Relaxed structures: PtAu11Sn12Sb12

A second Pt atom was put on Au sites at different distances from the first, in Pt-doped AuSnSb. All runs used one cell of 36 atoms, in which the atoms and the lattice relaxed.

PtAu11Sn12Sb12 (R3), relaxed in r2SCAN:
{"group": "R3", "cell": {"a": 13.678, "c": 16.869}, "sites": [["Au", "3a", 0, 0, 0.4918], ["Au", "3a", 0, 0, 0.8281], ["Au", "9b", 0.0001, 0.5017, 0.998], ["Au", "9b", 0.0037, 0.5021, 0.8295], ["Au", "9b", 0.1668, 0.8328, 0.8255], ["Pt", "3a", 0, 0, 0.9948], ["Sb", "9b", 0.0027, 0.8235, 0.0593], ["Sb", "9b", 0.0033, 0.318, 0.06], ["Sb", "9b", 0.0179, 0.8542, 0.7257], ["Sb", "9b", 0.1717, 0.1502, 0.3939], ["Sn", "9b", 0.0317, 0.1849, 0.5807], ["Sn", "9b", 0.0337, 0.685, 0.5823], ["Sn", "9b", 0.1485, 0.0141, 0.249], ["Sn", "9b", 0.1544, 0.4761, 0.5855]]}

PtAu11Sn12Sb12 (R3), relaxed in PBEsol:
{"group": "R3", "cell": {"a": 13.556, "c": 16.745}, "sites": [["Au", "3a", 0, 0, 0.4921], ["Au", "3a", 0, 0, 0.8294], ["Au", "9b", 0.0037, 0.5027, 0.8315], ["Au", "9b", 0.1651, 0.8316, 0.3327], ["Au", "9b", 0.1669, 0.334, 0.8255], ["Pt", "3a", 0, 0, 0.9953], ["Sb", "9b", 0.0032, 0.8235, 0.0599], ["Sb", "9b", 0.0045, 0.3181, 0.0604], ["Sb", "9b", 0.0187, 0.8553, 0.7255], ["Sb", "9b", 0.1725, 0.1503, 0.3944], ["Sn", "9b", 0.0319, 0.1871, 0.5788], ["Sn", "9b", 0.034, 0.6859, 0.5812], ["Sn", "9b", 0.1473, 0.0131, 0.248], ["Sn", "9b", 0.1552, 0.4748, 0.5838]]}

PtAu11Sn12Sb12 (R3), relaxed in r2SCAN+rVV10:
{"group": "R3", "cell": {"a": 13.611, "c": 16.745}, "sites": [["Au", "3a", 0, 0, 0.4923], ["Au", "3a", 0, 0, 0.8282], ["Au", "9b", 0.0035, 0.5022, 0.83], ["Au", "9b", 0.165, 0.8316, 0.332], ["Au", "9b", 0.167, 0.8329, 0.8258], ["Pt", "3a", 0, 0, 0.9953], ["Sb", "9b", 0.0026, 0.8233, 0.0596], ["Sb", "9b", 0.0034, 0.3181, 0.0601], ["Sb", "9b", 0.0184, 0.8542, 0.7256], ["Sb", "9b", 0.1715, 0.1501, 0.394], ["Sn", "9b", 0.0321, 0.1861, 0.58], ["Sn", "9b", 0.0342, 0.6857, 0.5818], ["Sn", "9b", 0.1477, 0.0136, 0.2485], ["Sn", "9b", 0.1548, 0.4754, 0.5848]]}

PtAu5Sn6Sb6 (R3), close pair, relaxed in r2SCAN:
{"group": "R3", "cell": {"a": 13.669, "c": 16.774}, "sites": [["Au", "3a", 0, 0, 0.492], ["Au", "9b", 0.0016, 0.4994, 0.83], ["Au", "9b", 0.1668, 0.8314, 0.8256], ["Au", "9b", 0.1676, 0.3365, 0.3329], ["Pt", "3a", 0, 0, 0.8262], ["Pt", "3a", 0, 0, 0.9953], ["Sb", "9b", 0.0018, 0.3132, 0.0579], ["Sb", "9b", 0.0042, 0.8247, 0.0604], ["Sb", "9b", 0.0174, 0.8569, 0.7293], ["Sb", "9b", 0.1711, 0.1522, 0.3937], ["Sn", "9b", 0.0305, 0.6828, 0.5833], ["Sn", "9b", 0.0343, 0.1862, 0.5806], ["Sn", "9b", 0.1475, 0.0137, 0.2495], ["Sn", "9b", 0.1605, 0.481, 0.5798]]}

PtAu5Sn6Sb6 (R3), close pair, relaxed in PBEsol:
{"group": "R3", "cell": {"a": 13.552, "c": 16.641}, "sites": [["Au", "3a", 0, 0, 0.4927], ["Au", "9b", 0.0023, 0.5008, 0.8321], ["Au", "9b", 0.1671, 0.3362, 0.3345], ["Au", "9b", 0.1675, 0.8317, 0.8257], ["Pt", "3a", 0, 0, 0.827], ["Pt", "3a", 0, 0, 0.9949], ["Sb", "9b", 0.0037, 0.3131, 0.058], ["Sb", "9b", 0.0047, 0.8252, 0.0607], ["Sb", "9b", 0.0182, 0.857, 0.7289], ["Sb", "9b", 0.1721, 0.1525, 0.3949], ["Sn", "9b", 0.0308, 0.6837, 0.5823], ["Sn", "9b", 0.0344, 0.1887, 0.579], ["Sn", "9b", 0.1466, 0.0128, 0.249], ["Sn", "9b", 0.1613, 0.4785, 0.5775]]}

PtAu5Sn6Sb6 (P1), middle pair, relaxed in r2SCAN:
36
Lattice="-6.8312 -3.9479 5.6089 -6.8322 3.9502 -5.6085 0.0015 -7.8731 -5.5913" pbc="T T T"
Sn -5.733 -5.491 -7.017
Sn -8.725 -4.082 -7.037
Sn -6.005 -2.077 -7.04
Sb -4.328 -7.856 -4.587
Sb -11.232 -7.832 -4.59
Sb -8.127 -5.702 -4.595
Sb -1.204 -5.743 -4.551
Sb -4.619 -4.189 -4.573
Sb -7.713 -1.913 -4.584
Sb -4.69 0.189 -4.601
Sb -8.031 1.841 -4.6
Sb -11.529 -4.143 -4.535
Au -10.256 -5.918 -2.866
Au -3.381 -5.941 -2.861
Au -6.825 -3.931 -2.925
Au -6.828 0.054 -2.869
Sn -9.173 -3.529 -1.476
Sn -5.311 -2.123 -1.451
Sn -8.757 -8.061 -1.397
Sn -6 -6.108 -1.421
Sn -2.209 -3.6 -1.429
Sn -12.395 -2.167 -1.372
Sn -9.454 -0.236 -1.422
Sn -2.533 -0.169 -1.384
Sn -5.683 -9.572 -1.34
Au -10.216 -5.931 -0.021
Au -3.413 -5.912 -0.013
Au -6.852 -0.004 -0.041
Sb -4.725 -3.734 0.996
Sb -8.093 -2.205 0.977
Sb -7.686 -5.941 1.058
Pt -6.833 -7.899 2.65
Au -6.849 -3.918 2.709
Au -10.256 -1.963 2.679
Au -3.411 -1.977 2.684
Pt -6.839 -3.939 5.528

PtAu5Sn6Sb6 (P1), middle pair, relaxed in PBEsol:
36
Lattice="-6.7682 -3.9075 5.5675 -6.7739 3.914 -5.57 0.0027 -7.8049 -5.5572" pbc="T T T"
Sn -5.694 -5.439 -6.992
Sn -8.646 -4.034 -7.005
Sn -5.948 -2.082 -7.005
Au -10.155 -1.944 -5.564
Sb -11.13 -7.762 -4.562
Sb -4.284 -7.767 -4.557
Sb -8.069 -5.654 -4.559
Sb -4.666 0.188 -4.566
Sb -7.955 1.818 -4.556
Sb -1.205 -5.698 -4.512
Sb -4.574 -4.155 -4.54
Sb -11.412 -4.117 -4.503
Sb -7.641 -1.888 -4.543
Au -6.765 -3.9 -2.905
Au -10.164 -5.884 -2.82
Au -3.353 -5.879 -2.811
Au -6.775 0.052 -2.819
Sn -9.114 -3.503 -1.495
Sn -5.25 -2.081 -1.477
Sn -5.649 -9.462 -1.361
Sn -8.668 -7.983 -1.407
Sn -5.936 -6.08 -1.44
Sn -2.202 -3.558 -1.431
Sn -12.247 -2.125 -1.398
Sn -9.372 -0.243 -1.441
Sn -2.509 -0.184 -1.399
Au -10.12 -5.868 -0.004
Au -6.794 -0.003 -0.021
Sb -7.606 -5.877 1.045
Sb -4.684 -3.687 0.98
Sb -8.022 -2.199 0.964
Pt -6.766 -7.826 2.633
Au -6.778 -3.877 2.707
Au -10.164 -1.945 2.658
Au -3.382 -1.949 2.664
Pt -6.779 -3.896 5.494

PtAu5Sn6Sb6 (P1), far pair, relaxed in r2SCAN:
36
Lattice="-6.8107 -3.9222 5.6317 -6.8199 3.9383 -5.6317 0.0094 -7.8651 -5.6349" pbc="T T T"
Sn -5.987 -2.191 -7.087
Sn -5.671 -5.599 -6.993
Sn -8.722 -4.102 -7.05
Sb -11.214 -7.825 -4.632
Sb -4.398 -7.833 -4.632
Sb -8.064 -5.775 -4.616
Sb -1.249 -5.784 -4.616
Sb -4.603 -4.157 -4.603
Sb -11.417 -4.149 -4.603
Sb -7.671 -1.91 -4.634
Sb -4.694 0.201 -4.633
Sb -8.018 1.822 -4.633
Au -6.811 -3.932 -2.961
Au -10.212 -5.933 -2.889
Au -3.398 -5.94 -2.89
Au -6.82 0.048 -2.91
Sn -5.982 -6.121 -1.455
Sn -5.666 -9.529 -1.362
Sn -8.717 -8.033 -1.417
Sn -9.102 -3.522 -1.439
Sn -2.287 -3.529 -1.441
Sn -12.26 -2.088 -1.386
Sn -5.445 -2.096 -1.386
Sn -2.547 -0.154 -1.373
Sn -9.362 -0.146 -1.373
Au -10.192 -5.88 -0.05
Au -3.376 -5.888 -0.051
Pt -6.839 0.012 -0.098
Sb -7.666 -5.84 0.998
Sb -4.689 -3.73 0.999
Sb -8.014 -2.107 0.999
Au -6.805 -7.862 2.67
Au -6.816 -3.882 2.721
Au -3.409 -1.954 2.682
Au -10.224 -1.946 2.683
Pt -6.834 -3.918 5.534

PtAu5Sn6Sb6 (P1), far pair, relaxed in PBEsol:
36
Lattice="-6.7417 -3.888 5.5962 -6.7528 3.9094 -5.5946 0.013 -7.8001 -5.5973" pbc="T T T"
Sn -5.918 -2.189 -7.062
Sn -5.629 -5.535 -6.967
Sn -8.626 -4.063 -7.014
Au -10.09 -1.929 -5.621
Sb -4.351 -7.756 -4.586
Sb -11.099 -7.746 -4.585
Sb -7.988 -5.727 -4.57
Sb -1.241 -5.738 -4.571
Sb -11.288 -4.12 -4.563
Sb -4.541 -4.131 -4.564
Sb -7.581 -1.884 -4.598
Sb -4.663 0.204 -4.607
Sb -7.941 1.802 -4.599
Au -6.734 -3.896 -2.938
Au -6.761 0.054 -2.866
Au -10.101 -5.879 -2.834
Au -3.354 -5.89 -2.834
Sn -5.912 -6.087 -1.466
Sn -9.025 -3.492 -1.451
Sn -2.278 -3.503 -1.452
Sn -5.624 -9.434 -1.372
Sn -8.62 -7.962 -1.419
Sn -5.356 -2.056 -1.41
Sn -12.103 -2.045 -1.41
Sn -9.281 -0.154 -1.382
Sn -2.534 -0.165 -1.383
Pt -6.773 0.013 -0.088
Au -10.085 -5.827 -0.026
Sb -7.576 -5.783 0.998
Sb -4.657 -3.695 0.989
Sb -7.935 -2.097 0.996
Au -6.729 -7.795 2.657
Au -6.755 -3.845 2.729
Au -10.127 -1.927 2.664
Au -3.379 -1.938 2.663
Pt -6.768 -3.885 5.508

PtAu5Sn6Sb6 (P1), far pair, relaxed in r2SCAN+rVV10:
36
Lattice="-6.7727 -3.8973 5.5974 -6.7879 3.9286 -5.5939 0.0196 -7.8251 -5.5951" pbc="T T T"
Sn -5.952 -2.186 -7.051
Sn -8.665 -4.065 -7.007
Sn -5.64 -5.557 -6.95
Sb -11.147 -7.774 -4.591
Sb -4.367 -7.79 -4.592
Sb -8.018 -5.734 -4.581
Sb -1.238 -5.75 -4.583
Sb -11.351 -4.112 -4.563
Sb -4.572 -4.127 -4.564
Sb -7.623 -1.895 -4.601
Sb -4.67 0.208 -4.606
Sb -7.983 1.824 -4.594
Au -10.15 -5.888 -2.858
Au -3.371 -5.903 -2.86
Au -6.768 -3.905 -2.931
Au -6.785 0.058 -2.886
Sn -5.944 -6.099 -1.454
Sn -5.633 -9.47 -1.354
Sn -8.657 -7.978 -1.41
Sn -9.054 -3.494 -1.431
Sn -2.273 -3.51 -1.434
Sn -12.178 -2.051 -1.387
Sn -5.397 -2.067 -1.388
Sn -2.543 -0.165 -1.374
Sn -9.323 -0.149 -1.373
Pt -6.808 0.019 -0.089
Au -3.351 -5.855 -0.037
Au -10.131 -5.839 -0.036
Sb -7.616 -5.807 0.996
Sb -4.661 -3.706 0.991
Sb -7.976 -2.089 1.002
Au -6.76 -7.818 2.663
Au -6.778 -3.854 2.71
Au -10.173 -1.927 2.674
Au -3.392 -1.943 2.672
Pt -6.8 -3.894 5.507
